Computed properties of Cs3Rb5Pb2Cl12 (R32)

This crystal was derived from Cs4PbI6 (R-3c) by replacing I by Cl, then replacing 62.5% of the Cs by Rb in an ordered pattern.

We optimised the atoms and lattice with plane-wave PBE in VASP, keeping the symmetry. We then ran the hybrid HSE06@PBE (GPAW) on the result. For comparison we relaxed it with the machine-learned potential PET-MAD-S 1.6+D3(BJ).

Computing times, on virtual CPUs of a shared server
Method | k-points | One run
PBE (VASP) | 3×3×3 | not given
HSE06@PBE (GPAW) | 1×1×1 | 40 s on 6 CPUs
PET-MAD-S 1.6+D3(BJ) | n/a | under 1 s on 1 CPU
One run is the wall time to compute the 22-atom cell from scratch, at fixed geometry with those k-points, plus any analysis of its bands, orbitals and charges, which differs between methods.

The HSE06@PBE k-mesh misses a band edge, which was reached by a step of 0.10 eV along the PBE bands. Spin-orbit coupling is left out of the properties listed below, though the crystal holds Pb.

data_Cs3Rb5Pb2Cl12
_symmetry_space_group_name_H-M 'R32'
_symmetry_Int_Tables_number 155
_cell_length_a 13.287
_cell_length_b 13.287
_cell_length_c 16.169
_cell_angle_alpha 90
_cell_angle_beta 90
_cell_angle_gamma 120
loop_
_atom_site_label
_atom_site_fract_x
_atom_site_fract_y
_atom_site_fract_z
Cl1 0.0309 0.1883 0.1447
Cl2 0.1918 0.1646 0.3563
Rb1 0 0 0
Rb2 0 0 0.5
Cs1 0 0.373 0
Rb3 0 0.6297 0.5
Pb1 0 0 0.2511

At 0 K, PET-MAD-S 1.6+D3(BJ) finds no imaginary vibration at the zone centre.

Property | PBE | HSE06@PBE | PET-MAD-S 1.6+D3(BJ)
Band gap (eV) | 4.37 | 5.39 | n/a
Formation energy (eV/atom) | −1.792 | n/a | −2.104
Volume per atom (Å³) | 37.46 | n/a | 34.70
Bulk modulus (GPa) | n/a | n/a | 17

In PBE the gap is nearly direct; the valence edge is mainly Cl p and Pb s; the conduction edge is mainly Pb p and Cl p.